Relaxed structures: CoAl5

Films of CoAl5 with (001) faces were cut to different thicknesses. Each has the bulk's composition, and bare surfaces. Indices refer to the conventional cell of the ordered crystal (P2/m). On the cubic axes of the simpler crystal in which Al and Co aren't told apart, (001) is of the type {111}. The in-plane lattice was held at the bulk's, and all atoms relaxed.

The (001) surface of CoAl5 (P2/m), 6.5 Å film, relaxed in PBEsol (VASP):
6
Lattice="4.726 0 0 0 2.8118 0 0 0 17.3266" pbc="T T F"
Al 1.525 0 6.352
Al 3.975 1.406 6.66
Co 4.618 0 8.663
Al 2.255 1.406 8.663
Al 0.535 1.406 10.667
Al 2.985 0 10.975

The (001) surface of CoAl5 (P2/m), 13.0 Å film, relaxed in PBEsol (VASP):
12
Lattice="4.726 0 0 0 2.8118 0 0 0 23.8097" pbc="T T F"
Al 1.515 0 6.279
Al 3.992 1.406 6.739
Al 2.132 1.406 8.618
Co 4.588 0 8.738
Al 0.583 1.406 10.706
Al 2.998 0 10.787
Al 1.405 0 13.023
Al 3.819 1.406 13.104
Co 4.54 0 15.072
Al 2.27 1.406 15.192
Al 0.411 1.406 17.071
Al 2.887 0 17.531

The (001) surface of CoAl5 (P2/m), 19.4 Å film, relaxed in PBEsol (VASP):
18
Lattice="4.726 0 0 0 2.8118 0 0 0 30.2928" pbc="T T F"
Al 1.55 0 6.257
Al 4.022 1.406 6.743
Al 2.142 1.406 8.613
Co 4.577 0 8.755
Al 0.581 1.406 10.704
Al 3.003 0 10.798
Al 1.381 0 12.989
Al 3.81 1.406 13.154
Co 4.51 0 15.146
Al 2.147 1.406 15.146
Al 0.485 1.406 17.139
Al 2.913 0 17.304
Al 1.291 0 19.495
Al 3.713 1.406 19.589
Co 4.443 0 21.538
Al 2.152 1.406 21.679
Al 0.272 1.406 23.55
Al 2.744 0 24.035
